Relaxed structures: Ga2Al3P3As2

Biaxial strain was applied to Ga2Al3P3As2 in the (100) plane. Positive strain is tensile. Indices refer to the conventional cell of the ordered crystal (Cm). The atoms and the rest of the lattice relaxed, so that the only stress is the imposed one.

Ga2Al3P3As2 (Cm), -1.5% biaxial strain in the (100) plane, relaxed in PBE (VASP):
{"group": "Cm", "cell": {"a": 13.13, "b": 3.901, "c": 9.552, "beta": 118.64}, "sites": [["Al", "2a", 0.1026, 0.5, 0.4], ["Al", "2a", 0.1933, 0, 0.7901], ["Al", "2a", 0.4003, 0, 0.5933], ["As", "2a", 0.2006, 0, 0.0508], ["As", "2a", 0.397, 0, 0.8477], ["Ga", "2a", 0.3066, 0.5, 0.2074], ["Ga", "2a", 0.4998, 0.5, 0.0077], ["P", "2a", 0.0033, 0, 0.2573], ["P", "2a", 0.0966, 0.5, 0.6442], ["P", "2a", 0.3001, 0.5, 0.4514]]}

Ga2Al3P3As2 (Cm), -3% biaxial strain in the (100) plane, relaxed in PBE (VASP):
{"group": "Cm", "cell": {"a": 13.14, "b": 3.841, "c": 9.406, "beta": 117.65}, "sites": [["Al", "2a", 0.1031, 0.5, 0.3995], ["Al", "2a", 0.194, 0, 0.7898], ["Al", "2a", 0.4008, 0, 0.593], ["As", "2a", 0.2001, 0, 0.0511], ["As", "2a", 0.3966, 0, 0.8481], ["Ga", "2a", 0.0004, 0, 0.0075], ["Ga", "2a", 0.3071, 0.5, 0.2071], ["P", "2a", 0.0025, 0, 0.2575], ["P", "2a", 0.096, 0.5, 0.6447], ["P", "2a", 0.2994, 0.5, 0.4518]]}

Ga2Al3P3As2 (Cm), -4.5% biaxial strain in the (100) plane, relaxed in PBE (VASP):
{"group": "Cm", "cell": {"a": 13.158, "b": 3.782, "c": 9.261, "beta": 116.64}, "sites": [["Al", "2a", 0.1035, 0.5, 0.399], ["Al", "2a", 0.1948, 0, 0.7893], ["Al", "2a", 0.4014, 0, 0.5926], ["As", "2a", 0.1997, 0, 0.0514], ["As", "2a", 0.3961, 0, 0.8487], ["Ga", "2a", 0.0012, 0, 0.0071], ["Ga", "2a", 0.3077, 0.5, 0.2067], ["P", "2a", 0.0017, 0, 0.2578], ["P", "2a", 0.0953, 0.5, 0.6452], ["P", "2a", 0.2987, 0.5, 0.4524]]}

Ga2Al3P3As2 (Cm), -4.5% biaxial strain in the (100) plane, other dimensions held, relaxed in PBE (VASP):
{"group": "Cm", "cell": {"a": 12.984, "b": 3.782, "c": 9.261, "beta": 118.45}, "sites": [["Al", "2a", 0.1036, 0.5, 0.3998], ["Al", "2a", 0.1942, 0, 0.7899], ["Al", "2a", 0.4012, 0, 0.5932], ["As", "2a", 0.1996, 0, 0.0507], ["As", "2a", 0.3961, 0, 0.8477], ["Ga", "2a", 0.0008, 0, 0.008], ["Ga", "2a", 0.3076, 0.5, 0.2073], ["P", "2a", 0.0022, 0, 0.2576], ["P", "2a", 0.0956, 0.5, 0.6443], ["P", "2a", 0.2991, 0.5, 0.4515]]}
